Crystal record: Rb4Fe2O5 (C2/c)

The starting structure is Materials Project mp-559809.

VASP relaxed the atoms and the lattice in PBE+U, with PBE PAW potentials (O, Fe_pv, Rb_sv), a 520 eV cutoff, Gaussian smearing of 0.05 eV, U = 5.3 eV on Fe d and 4×4×3 k-points along the computed cell's own vectors. r2SCAN was run once at that geometry, with no U, from the same starting spins. The spins are collinear and spin–orbit coupling is left out, so no moment has an orbital part. An atom's moment is the part within a sphere round it, so the atoms' moments needn't add up to the cell's. In a test, such moments on V to Ni lay typically 0.2 to 0.4 μB from measured ordered moments. In a test, a search of spin orders like the one below ended with antiparallel spins for three in four known antiferromagnets, and with parallel ones for seven in eight ferromagnets.

Computing times, on virtual CPUs of a shared server
Method | k-points | Work | Runs | Total CPU time
PBE+U (VASP) | 4×4×3 | 1 cell of 22 atoms, relaxed | 6 | 5.4 h
r2SCAN (VASP) | 4×4×3 | 1 cell of 22 atoms, fixed geometry | 1 | 1.8 h
A total includes any relaxation, mostly from another method's geometry, and further runs for band edges, spin states, other properties or references, whose cells and meshes can differ.

The PBE+U formation energy is against the pure elements, each relaxed by the same method but with no U on Fe. It includes the fitted corrections of Wang et al. (2021) that the Materials Project uses: −0.687 eV for each O and −2.256 eV for each Fe. In a test on known compounds, such values lay typically 0.05 eV per atom from measured enthalpies, and over 0.18 in one case of ten. It doesn't show whether the crystal is stable against other compounds.

The crystal is monoclinic (C2/c). Its 22-atom cell in POSCAR format:
Rb4Fe2O5
1.0
3.6224 -8.9252 -0.0019
3.6224 8.9252 -0.0019
-1.777 0 7.1368
O Fe Rb
10 4 8
Direct
0.3583 0.2028 0.0399
0.977 0.2767 0.1325
0.2028 0.3583 0.5399
0.023 0.7233 0.8675
0.2767 0.977 0.6325
0.5 0 0
0.7972 0.6417 0.4601
0.7233 0.023 0.3675
0.6417 0.7972 0.9601
0 0.5 0.5
0.994 0.3053 0.4031
0.3053 0.994 0.9031
0.006 0.6947 0.5969
0.6947 0.006 0.0969
0.5336 0.4664 0.75
0.4664 0.5336 0.25
0.9795 0.0205 0.75
0.0205 0.9795 0.25
0.8262 0.4677 0.1124
0.5323 0.1738 0.3876
0.4677 0.8262 0.6124
0.1738 0.5323 0.8876

Spin moments in μB, in the same order of atoms:
PBE+U: 0.20 0.00 0.20 0.00 0.00 0.00 −0.20 0.00 −0.20 0.00 4.11 4.11 −4.11 −4.11 0.00 0.00 0.00 0.00 0.00 0.00 0.00 0.00
r2SCAN: 0.26 0.00 0.26 0.00 0.00 0.00 −0.26 0.00 −0.26 0.00 3.84 3.84 −3.84 −3.84 0.00 0.00 0.00 0.00 0.00 0.00 0.00 0.00

Property | Method and value
Net spin moment of the 22-atom cell | PBE+U gives 0.00 μB, r2SCAN gives 0.00 μB
Formation energy | PBE+U gives −1.675 eV/atom
Volume | PBE+U gives 20.97 Å³ per atom

In PBE+U the state given has antiparallel spins that cancel, and a gap at the computed k-points. Its spins started with sizes of 5 μB on Fe. The crystal was first relaxed from a start with parallel spins, and two other patterns of signs were then tried at that geometry. The lower lay 114 meV per atom of Fe below the first state, so it was relaxed in its turn and is the one given. The first had parallel spins, with a net moment of 20.00 μB for this cell. An order that wasn't tried may lie lower. The relaxation kept the symmetry of the atoms and their starting spins. Any distortions of under 0.02 Å were then averaged out.